Relaxed structures: Pb3Ti2SnO9

In Pb3Ti2SnO9, one O atom in 18 (site 6 of 6) was replaced by S or Cl. All runs used one cell of 30 atoms, in which the atoms and the lattice relaxed.

Pb3Ti2SnO9 (Pmm2), relaxed in vdW-DF-cx (SIESTA):
{"group": "Pmm2", "cell": {"a": 3.99, "b": 11.884, "c": 4.156}, "sites": [["O", "1b", 0, 0.5, 0.518], ["O", "1c", 0.5, 0, 0.4968], ["O", "1d", 0.5, 0.5, 0.9612], ["O", "2g", 0, 0.1624, 0.4918], ["O", "2h", 0.5, 0.1623, 0.9907], ["O", "2h", 0.5, 0.3241, 0.499], ["Pb", "1a", 0, 0, 0.899], ["Pb", "2g", 0, 0.3259, 0.9001], ["Sn", "1d", 0.5, 0.5, 0.4452], ["Ti", "2h", 0.5, 0.1624, 0.423]]}

S substituting for O (site 6 of 6) in Pb3Ti2SnO9 (Pmm2), 1 in 18, relaxed in r2SCAN (our DFT code):
{"group": "Amm2", "cell": {"a": 11.616, "b": 7.798, "c": 9.501}, "sites": [["O", "2a", 0, 0, 0.4917], ["O", "2a", 0, 0, 0.9917], ["O", "2b", 0.5, 0, 0.7668], ["O", "4c", 0.1553, 0, 0.7364], ["O", "4c", 0.1697, 0, 0.2298], ["O", "4c", 0.322, 0, 0.9794], ["O", "4c", 0.3259, 0, 0.5049], ["O", "4e", 0.5, 0.2413, 0.4793], ["O", "8f", 0.1608, 0.2484, 0.4993], ["Pb", "4d", 0, 0.2496, 0.8331], ["Pb", "8f", 0.3193, 0.2423, 0.3233], ["S", "2b", 0.5, 0, 0.2462], ["Sn", "2b", 0.5, 0, 0.5572], ["Sn", "2b", 0.5, 0, 0.9979], ["Ti", "4c", 0.161, 0, 0.5548], ["Ti", "4c", 0.164, 0, 0.0467]]}

S substituting for O (site 6 of 6) in Pb3Ti2SnO9 (Pmm2), 1 in 18, relaxed in PBEsol (our DFT code):
{"group": "Amm2", "cell": {"a": 11.57, "b": 7.759, "c": 9.487}, "sites": [["O", "2a", 0, 0, 0.4914], ["O", "2a", 0, 0, 0.9918], ["O", "2b", 0.5, 0, 0.7673], ["O", "4c", 0.1546, 0, 0.7373], ["O", "4c", 0.1691, 0, 0.2311], ["O", "4c", 0.3211, 0, 0.9795], ["O", "4c", 0.3252, 0, 0.5041], ["O", "4e", 0.5, 0.2407, 0.4756], ["O", "8f", 0.1605, 0.2484, 0.5001], ["Pb", "4d", 0, 0.2494, 0.8321], ["Pb", "8f", 0.3187, 0.2422, 0.3228], ["S", "2b", 0.5, 0, 0.2475], ["Sn", "2b", 0.5, 0, 0.5577], ["Sn", "2b", 0.5, 0, 0.9994], ["Ti", "4c", 0.1605, 0, 0.5549], ["Ti", "4c", 0.1635, 0, 0.0472]]}

S substituting for O (site 6 of 6) in Pb3Ti2SnO9 (Pmm2), 1 in 18, relaxed in vdW-DF-cx (SIESTA):
{"group": "Amm2", "cell": {"a": 11.664, "b": 7.812, "c": 9.479}, "sites": [["O", "2a", 0, 0, 0.4923], ["O", "2a", 0, 0, 0.9939], ["O", "2b", 0.5, 0, 0.769], ["O", "4c", 0.1543, 0, 0.7397], ["O", "4c", 0.165, 0, 0.235], ["O", "4c", 0.3194, 0, 0.981], ["O", "4c", 0.3234, 0, 0.5048], ["O", "4e", 0.5, 0.241, 0.471], ["O", "8f", 0.1598, 0.2488, 0.5032], ["Pb", "4d", 0, 0.2491, 0.3244], ["Pb", "8f", 0.3172, 0.2459, 0.3183], ["S", "2b", 0.5, 0, 0.2512], ["Sn", "2b", 0.5, 0, 0.0036], ["Sn", "2b", 0.5, 0, 0.5574], ["Ti", "4c", 0.16, 0, 0.5545], ["Ti", "4c", 0.1616, 0, 0.0483]]}

Cl substituting for O (site 6 of 6) in Pb3Ti2SnO9 (Pmm2), 1 in 18, relaxed in r2SCAN (our DFT code):
{"group": "Amm2", "cell": {"a": 11.754, "b": 7.842, "c": 9.613}, "sites": [["Cl", "2b", 0.5, 0, 0.2391], ["O", "2a", 0, 0, 0.4906], ["O", "2a", 0, 0, 0.9913], ["O", "2b", 0.5, 0, 0.766], ["O", "4c", 0.1593, 0, 0.7345], ["O", "4c", 0.1641, 0, 0.2307], ["O", "4c", 0.3171, 0, 0.4953], ["O", "4c", 0.3172, 0, 0.9828], ["O", "4e", 0.5, 0.2432, 0.4768], ["O", "8f", 0.1583, 0.25, 0.9987], ["Pb", "4d", 0, 0.25, 0.3353], ["Pb", "8f", 0.3117, 0.2463, 0.3326], ["Sn", "2b", 0.5, 0, 0.5572], ["Sn", "2b", 0.5, 0, 0.9829], ["Ti", "4c", 0.1598, 0, 0.5538], ["Ti", "4c", 0.1606, 0, 0.0498]]}

Cl substituting for O (site 6 of 6) in Pb3Ti2SnO9 (Pmm2), 1 in 18, relaxed in PBEsol (our DFT code):
{"group": "Amm2", "cell": {"a": 11.699, "b": 7.81, "c": 9.591}, "sites": [["Cl", "2b", 0.5, 0, 0.2402], ["O", "2a", 0, 0, 0.4902], ["O", "2a", 0, 0, 0.9913], ["O", "2b", 0.5, 0, 0.766], ["O", "4c", 0.1585, 0, 0.7354], ["O", "4c", 0.1635, 0, 0.2322], ["O", "4c", 0.3164, 0, 0.9832], ["O", "4c", 0.3167, 0, 0.4947], ["O", "4e", 0.5, 0.2422, 0.4732], ["O", "8f", 0.1578, 0.25, 0], ["Pb", "4d", 0, 0.2498, 0.8342], ["Pb", "8f", 0.3113, 0.2463, 0.3319], ["Sn", "2b", 0.5, 0, 0.5569], ["Sn", "2b", 0.5, 0, 0.9838], ["Ti", "4c", 0.1593, 0, 0.5539], ["Ti", "4c", 0.1602, 0, 0.0504]]}

Cl substituting for O (site 6 of 6) in Pb3Ti2SnO9 (Pmm2), 1 in 18, relaxed in vdW-DF-cx (SIESTA):
{"group": "Amm2", "cell": {"a": 11.786, "b": 7.877, "c": 9.552}, "sites": [["Cl", "2b", 0.5, 0, 0.246], ["O", "2a", 0, 0, 0.4908], ["O", "2a", 0, 0, 0.9927], ["O", "2b", 0.5, 0, 0.7674], ["O", "4c", 0.1578, 0, 0.738], ["O", "4c", 0.16, 0, 0.2364], ["O", "4c", 0.3148, 0, 0.9856], ["O", "4c", 0.315, 0, 0.494], ["O", "4e", 0.5, 0.2422, 0.4697], ["O", "8f", 0.157, 0.2496, 0.0033], ["Pb", "4d", 0, 0.2493, 0.3266], ["Pb", "8f", 0.3104, 0.2493, 0.3266], ["Sn", "2b", 0.5, 0, 0.556], ["Sn", "2b", 0.5, 0, 0.989], ["Ti", "4c", 0.1585, 0, 0.0513], ["Ti", "4c", 0.1588, 0, 0.5531]]}
